SrFe2O3 (Cmmm)

This crystal was modelled from SrMn2O3 (Cmmm; itself made from SrCu2O3 by substitution) by replacing Mn by Fe.

Method
Structure relaxed by PBEsol in the program VASP. Relaxed separately: the machine-learned potential CHGNet 0.3.0.

Computing times, on virtual CPUs of a shared server
Method | k-points | One run
PBEsol (VASP) | 11×11×12 | 3.3 min on 6 CPUs
CHGNet 0.3.0 | n/a | under 1 s on 1 CPU
One run is the wall time to compute the 6-atom cell from scratch, at fixed geometry with those k-points, plus any analysis of its bands, orbitals and charges, which differs between methods.

PBEsol often misses the gap of magnetic compounds like this one. The density of states is a broadened average over interpolated bands, and can be 20% or more from the value at the Fermi level itself. Bulk SrFe2O3 was computed with parallel spins. At its relaxed geometry under PBEsol, the lower of two antiparallel starts ends about 170 meV per magnetic atom higher, and no other order was tried.

Structure
data_SrFe2O3
_symmetry_space_group_name_H-M 'Cmmm'
_symmetry_Int_Tables_number 65
_cell_length_a 3.846
_cell_length_b 11.45
_cell_length_c 3.475
_cell_angle_alpha 90
_cell_angle_beta 90
_cell_angle_gamma 90
loop_
_atom_site_label
_atom_site_fract_x
_atom_site_fract_y
_atom_site_fract_z
O1 0 0.1672 0
O2 0 0.5 0
Fe1 0 0.3336 0
Sr1 0 0 0.5

Properties
Method | Formation energy (eV/atom) | Spin moment per atom (μB) | Volume per atom (Å³) | Density of states at E_F (states/eV per atom)
PBEsol | −1.624 | 0.95 | 12.75 | 0.76
CHGNet 0.3.0 | n/a | n/a | 14.53 | n/a

It has no band gap in PBEsol, and the states at the Fermi level are mainly Fe d.

Stability
At 0 K, CHGNet 0.3.0 finds it unstable, with imaginary vibration at the zone centre (down to 69i cm⁻¹).